Relaxed structures: Li2BaSiSTeSe2

In Li2BaSiSTeSe2, every Si atom was replaced by Ge or Sn. Each began in the structure of Li2BaSiSTeSe2, and the atoms and the lattice relaxed within its symmetry.

Li2BaSiSTeSe2 (Cm), relaxed in HSE06 (VASP):
{"group": "Cm", "cell": {"a": 8.626, "b": 9.672, "c": 6.429, "beta": 129.14}, "sites": [["Ba", "2a", 0.0304, 0.5, 0.5333], ["Li", "4b", 0.0178, 0.2287, 0.0052], ["S", "2a", 0.4651, 0.5, 0.1186], ["Se", "4b", 0.3384, 0.3089, 0.4832], ["Si", "2a", 0.4816, 0.5, 0.4619], ["Te", "2a", 0.3397, 0, 0.879]]}

Li2BaSiSTeSe2 (Cm), relaxed in PBEsol (VASP):
{"group": "Cm", "cell": {"a": 8.365, "b": 9.646, "c": 6.378, "beta": 128.6}, "sites": [["Ba", "2a", 0.0259, 0.5, 0.5304], ["Li", "4b", 0.0202, 0.2287, 0.0029], ["S", "2a", 0.4689, 0.5, 0.1175], ["Se", "4b", 0.3342, 0.3067, 0.4838], ["Si", "2a", 0.481, 0.5, 0.4613], ["Te", "2a", 0.3445, 0, 0.8869]]}

Li2BaSiSTeSe2 (Cm), relaxed in r2SCAN (VASP):
{"group": "Cm", "cell": {"a": 8.594, "b": 9.7, "c": 6.444, "beta": 128.96}, "sites": [["Ba", "2a", 0.0289, 0.5, 0.5332], ["Li", "4b", 0.0188, 0.2277, 0.0034], ["S", "2a", 0.4664, 0.5, 0.1201], ["Se", "4b", 0.3375, 0.3086, 0.4827], ["Si", "2a", 0.4814, 0.5, 0.4623], ["Te", "2a", 0.3398, 0, 0.8818]]}

Li2BaSiSTeSe2 (Cm), relaxed in AM05 (SIESTA):
{"group": "Cm", "cell": {"a": 8.436, "b": 9.76, "c": 6.436, "beta": 128.51}, "sites": [["Ba", "2a", 0.0247, 0.5, 0.5303], ["Li", "4b", 0.0206, 0.2291, 0.0019], ["S", "2a", 0.4708, 0.5, 0.1201], ["Se", "4b", 0.3335, 0.3079, 0.4833], ["Si", "2a", 0.4821, 0.5, 0.463], ["Te", "2a", 0.3434, 0, 0.8858]]}

Li2BaGeSTeSe2 (Cm), relaxed in PBEsol (VASP):
{"group": "Cm", "cell": {"a": 8.402, "b": 9.739, "c": 6.457, "beta": 128.97}, "sites": [["Ba", "2a", 0.0241, 0.5, 0.5278], ["Ge", "2a", 0.4824, 0.5, 0.4631], ["Li", "4b", 0.0195, 0.228, 0.0028], ["S", "2a", 0.4671, 0.5, 0.1056], ["Se", "4b", 0.3301, 0.302, 0.4865], ["Te", "2a", 0.3563, 0, 0.8945]]}

Li2BaGeSTeSe2 (Cm), relaxed in r2SCAN (VASP):
{"group": "Cm", "cell": {"a": 8.63, "b": 9.797, "c": 6.519, "beta": 129.22}, "sites": [["Ba", "2a", 0.0271, 0.5, 0.5302], ["Ge", "2a", 0.4828, 0.5, 0.4638], ["Li", "4b", 0.0188, 0.2272, 0.0046], ["S", "2a", 0.4643, 0.5, 0.1075], ["Se", "4b", 0.3334, 0.3039, 0.4851], ["Te", "2a", 0.3504, 0, 0.8887]]}

Li2BaGeSTeSe2 (Cm), relaxed in LDA (GPAW):
{"group": "Cm", "cell": {"a": 8.296, "b": 9.658, "c": 6.406, "beta": 129.09}, "sites": [["Ba", "2a", 0.0223, 0.5, 0.527], ["Ge", "2a", 0.4832, 0.5, 0.4644], ["Li", "4b", 0.0189, 0.2286, 0.0014], ["S", "2a", 0.4697, 0.5, 0.1061], ["Se", "4b", 0.3291, 0.3016, 0.4862], ["Te", "2a", 0.358, 0, 0.8969]]}

Li2BaGeSTeSe2 (Cm), relaxed in AM05 (SIESTA):
{"group": "Cm", "cell": {"a": 8.505, "b": 9.862, "c": 6.527, "beta": 128.92}, "sites": [["Ba", "2a", 0.0236, 0.5, 0.5286], ["Ge", "2a", 0.483, 0.5, 0.4639], ["Li", "4b", 0.0204, 0.2284, 0.0018], ["S", "2a", 0.4687, 0.5, 0.1067], ["Se", "4b", 0.3287, 0.3026, 0.4863], ["Te", "2a", 0.3557, 0, 0.8942]]}

Li2BaSnSTeSe2 (Cm), relaxed in PBEsol (VASP):
{"group": "Cm", "cell": {"a": 8.521, "b": 9.917, "c": 6.598, "beta": 129.21}, "sites": [["Ba", "2a", 0.0233, 0.5, 0.5264], ["Li", "4b", 0.0191, 0.2278, 0.0027], ["S", "2a", 0.464, 0.5, 0.0823], ["Se", "4b", 0.3222, 0.2924, 0.4907], ["Sn", "2a", 0.4826, 0.5, 0.4627], ["Te", "2a", 0.3767, 0, 0.9114]]}

Li2BaSnSTeSe2 (Cm), relaxed in r2SCAN (VASP):
{"group": "Cm", "cell": {"a": 8.772, "b": 9.978, "c": 6.665, "beta": 129.4}, "sites": [["Ba", "2a", 0.027, 0.5, 0.5309], ["Li", "4b", 0.0173, 0.228, 0.0021], ["S", "2a", 0.4617, 0.5, 0.0856], ["Se", "4b", 0.3259, 0.2943, 0.4882], ["Sn", "2a", 0.4841, 0.5, 0.4653], ["Te", "2a", 0.3699, 0, 0.9072]]}

Li2BaSnSTeSe2 (Cm), relaxed in LDA (GPAW):
{"group": "Cm", "cell": {"a": 8.408, "b": 9.834, "c": 6.54, "beta": 129.29}, "sites": [["Ba", "2a", 0.0212, 0.5, 0.5248], ["Li", "4b", 0.0186, 0.2284, 0.002], ["S", "2a", 0.4669, 0.5, 0.0837], ["Se", "4b", 0.3216, 0.2924, 0.4908], ["Sn", "2a", 0.4828, 0.5, 0.4629], ["Te", "2a", 0.3777, 0, 0.9127]]}

Li2BaSnSTeSe2 (Cm), relaxed in AM05 (SIESTA):
{"group": "Cm", "cell": {"a": 8.648, "b": 10.045, "c": 6.67, "beta": 129.28}, "sites": [["Ba", "2a", 0.0229, 0.5, 0.5266], ["Li", "4b", 0.0189, 0.2284, 0.0027], ["S", "2a", 0.4656, 0.5, 0.0837], ["Se", "4b", 0.3219, 0.2934, 0.4905], ["Sn", "2a", 0.4832, 0.5, 0.4632], ["Te", "2a", 0.3758, 0, 0.9097]]}

Li2BaGeSTeSe2 (Cm), held on the lattice of Li2BaSiSTeSe2, relaxed in HSE06 (VASP):
{"group": "Cm", "cell": {"a": 8.627, "b": 9.672, "c": 6.43, "beta": 129.14}, "sites": [["Ba", "2a", 0.0307, 0.5, 0.5351], ["Ge", "2a", 0.4828, 0.5, 0.4641], ["Li", "4b", 0.0177, 0.2285, 0.0034], ["S", "2a", 0.4651, 0.5, 0.1056], ["Se", "4b", 0.3329, 0.3029, 0.4843], ["Te", "2a", 0.3492, 0, 0.8893]]}

Li2BaGeSTeSe2 (Cm), held on the lattice of Li2BaSiSTeSe2, relaxed in PBEsol (VASP):
{"group": "Cm", "cell": {"a": 8.365, "b": 9.645, "c": 6.378, "beta": 128.6}, "sites": [["Ba", "2a", 0.0264, 0.5, 0.5323], ["Ge", "2a", 0.4819, 0.5, 0.4628], ["Li", "4b", 0.0209, 0.2285, 0.0018], ["S", "2a", 0.4684, 0.5, 0.1038], ["Se", "4b", 0.3285, 0.3008, 0.4852], ["Te", "2a", 0.3538, 0, 0.8966]]}

Li2BaGeSTeSe2 (Cm), held on the lattice of Li2BaSiSTeSe2, relaxed in r2SCAN (VASP):
{"group": "Cm", "cell": {"a": 8.591, "b": 9.696, "c": 6.441, "beta": 128.91}, "sites": [["Ba", "2a", 0.03, 0.5, 0.534], ["Ge", "2a", 0.483, 0.5, 0.4636], ["Li", "4b", 0.0171, 0.2294, 0.0037], ["S", "2a", 0.4667, 0.5, 0.1061], ["Se", "4b", 0.3329, 0.3025, 0.4839], ["Te", "2a", 0.3493, 0, 0.8906]]}

Li2BaGeSTeSe2 (Cm), held on the lattice of Li2BaSiSTeSe2, relaxed in LDA (GPAW):
{"group": "Cm", "cell": {"a": 8.27, "b": 9.566, "c": 6.328, "beta": 128.71}, "sites": [["Ba", "2a", 0.0247, 0.5, 0.5315], ["Ge", "2a", 0.4825, 0.5, 0.4638], ["Li", "4b", 0.0204, 0.229, 0.001], ["S", "2a", 0.4709, 0.5, 0.1041], ["Se", "4b", 0.3276, 0.3004, 0.4849], ["Te", "2a", 0.355, 0, 0.8984]]}

Li2BaGeSTeSe2 (Cm), held on the lattice of Li2BaSiSTeSe2, relaxed in AM05 (SIESTA):
{"group": "Cm", "cell": {"a": 8.436, "b": 9.76, "c": 6.436, "beta": 128.51}, "sites": [["Ba", "2a", 0.0253, 0.5, 0.5322], ["Ge", "2a", 0.4822, 0.5, 0.4632], ["Li", "4b", 0.0219, 0.2287, 0.0014], ["S", "2a", 0.4699, 0.5, 0.1042], ["Se", "4b", 0.3271, 0.3011, 0.4853], ["Te", "2a", 0.3537, 0, 0.8966]]}
